Computed properties of NbWRuCu5 (Pmm2)

NbWRuCu5 was built from NbWRuCo5 (Pmm2; itself made from NbCo3 by substitution) by replacing Co by Cu.

How was it computed?
r2SCAN: meta-GGA DFT (VASP), gave the structure
PBEsol: plane-wave DFT (VASP), relaxed for itself
MACE-MPA-0: machine-learned potential, relaxed for itself
LDA: plane-wave DFT (GPAW), at the r2SCAN geometry

Computing times, on virtual CPUs of a shared AMD EPYC server
Method | k-points | One run
r2SCAN (VASP) | 11×11×6 | not given
r2SCAN (GPAW) | 11×11×6 | 8.4 min on 8 CPUs
PBEsol (VASP) | 11×11×6 | not given
LDA (GPAW) | 11×11×6 | 3.6 min on 8 CPUs
TPSS (VASP) | 11×11×6 | not given
MACE-MPA-0 | n/a | under 1 s on 1 CPU
One run is the wall time to compute the 8-atom cell from scratch, at fixed geometry with those k-points, plus any analysis of its bands, orbitals and charges, which differs between methods.

A machine-learned potential finds that this structure, once disturbed, distorts and gains at least 11 meV per atom. The density of states is a broadened average over interpolated bands, and can be 20% or more from the value at the Fermi level itself. A review of the runs doubts the density of states, as the average over energy may be far from the value at the Fermi level itself, and can even change the other way.

What does the calculation predict?
Property | r2SCAN | PBEsol | MACE-MPA-0 | LDA
Formation energy (eV/atom) | 0.307 | 0.295 | 0.273 | n/a
Volume per atom (Å³) | 13.33 | 13.13 | 13.71 | n/a
Bulk modulus (GPa) | n/a | n/a | 165 | n/a
Density of states at E_F (states/eV per atom) | 0.95 | 1.03 | n/a | 1.03

It has no band gap in r2SCAN.

What is known of its stability?
At 0 K, MACE-MPA-0 finds it unstable, with imaginary vibration in a supercell of 32 atoms (down to 28i cm⁻¹). In r2SCAN it is unstable against its elements.

Where are the atoms?
The crystal is orthorhombic, Pmm2 (No. 25), with a = 3.679 Å, b = 3.957 Å, c = 7.327 Å. Its sites are Cu 1b (0, 1/2, 0.756), 1c (1/2, 0, 0.755), 1d (1/2, 1/2, 0.995), 1b (0, 1/2, 0.245), 1d (1/2, 1/2, 0.504); Nb 1a (0, 0, 0.495); Ru 1c (1/2, 0, 0.246); W 1a (0, 0, 0.004).